Relaxed structures: ZrO2

Biaxial strain was applied to ZrO2 in the (110) plane. Positive strain is tensile. The atoms and the rest of the lattice relaxed, so that the only stress is the imposed one.

ZrO2 (P42/nmc), -2% biaxial strain in the (110) plane, relaxed in PBEsol (VASP):
{"group": "Ccce", "origin": 2, "cell": {"a": 4.971, "b": 5.114, "c": 5.073}, "sites": [["O", "8h", 0.25, 0, 0.0395], ["Zr", "4b", 0, 0.25, 0.75]]}

ZrO2 (P42/nmc), -1% biaxial strain in the (110) plane, relaxed in PBEsol (VASP):
{"group": "Ccce", "origin": 2, "cell": {"a": 5.022, "b": 5.094, "c": 5.124}, "sites": [["O", "8h", 0.25, 0, 0.0435], ["Zr", "4b", 0, 0.25, 0.75]]}

ZrO2 (P42/nmc), +1% biaxial strain in the (110) plane, relaxed in PBEsol (VASP):
{"group": "Ccce", "origin": 2, "cell": {"a": 5.051, "b": 5.123, "c": 5.228}, "sites": [["O", "8h", 0.25, 0, 0.4482], ["Zr", "4b", 0, 0.25, 0.75]]}

ZrO2 (P42/nmc), +2% biaxial strain in the (110) plane, relaxed in PBEsol (VASP):
{"group": "Ccce", "origin": 2, "cell": {"a": 5.03, "b": 5.174, "c": 5.28}, "sites": [["O", "8h", 0.25, 0, 0.444], ["Zr", "4b", 0, 0.25, 0.75]]}

ZrO2 (P42/nmc), +2% biaxial strain in the (110) plane, other dimensions held, relaxed in PBEsol (VASP):
{"group": "Ccce", "origin": 2, "cell": {"a": 5.073, "b": 5.174, "c": 5.28}, "sites": [["O", "8h", 0.25, 0, 0.4429], ["Zr", "4b", 0, 0.25, 0.75]]}
